Relaxed structures: Bi2FeAlO6

A uniaxial stress strained Bi2FeAlO6 along [0001]. Positive strain is tensile. The atoms and the rest of the lattice relaxed, so that the only stress is the imposed one.

Bi2FeAlO6 (R3), -0.5% uniaxial strain along [0001], spin-polarized, not the ground state, relaxed in PBEsol (VASP):
{"group": "R3", "cell": {"a": 5.478, "c": 13.489}, "sites": [["Al", "3a", 0, 0, 0.2829], ["Bi", "3a", 0, 0, 0.0048], ["Bi", "3a", 0, 0, 0.5091], ["Fe", "3a", 0, 0, 0.7764], ["O", "9b", 0.0046, 0.5674, 0.5478], ["O", "9b", 0.0231, 0.4488, 0.0432]]}

Bi2FeAlO6 (R3), -1% uniaxial strain along [0001], spin-polarized, not the ground state, relaxed in PBEsol (VASP):
{"group": "R3", "cell": {"a": 5.483, "c": 13.421}, "sites": [["Al", "3a", 0, 0, 0.7173], ["Bi", "3a", 0, 0, 0.4902], ["Bi", "3a", 0, 0, 0.9945], ["Fe", "3a", 0, 0, 0.2236], ["O", "9b", 0.1034, 0.7655, 0.7858], ["O", "9b", 0.1149, 0.3566, 0.2903]]}

Bi2FeAlO6 (R3), -1.5% uniaxial strain along [0001], spin-polarized, not the ground state, relaxed in PBEsol (VASP):
{"group": "R3", "cell": {"a": 5.487, "c": 13.353}, "sites": [["Al", "3a", 0, 0, 0.7174], ["Bi", "3a", 0, 0, 0.4896], ["Bi", "3a", 0, 0, 0.9937], ["Fe", "3a", 0, 0, 0.2237], ["O", "9b", 0.1029, 0.765, 0.7861], ["O", "9b", 0.1143, 0.3568, 0.2904]]}

Bi2FeAlO6 (R3), -1.5% uniaxial strain along [0001], other dimensions held, spin-polarized, not the ground state, relaxed in PBEsol (VASP):
{"group": "R3", "cell": {"a": 5.474, "c": 13.353}, "sites": [["Al", "3a", 0, 0, 0.7173], ["Bi", "3a", 0, 0, 0.4893], ["Bi", "3a", 0, 0, 0.9934], ["Fe", "3a", 0, 0, 0.2235], ["O", "9b", 0.1031, 0.7653, 0.7862], ["O", "9b", 0.1143, 0.3566, 0.2905]]}
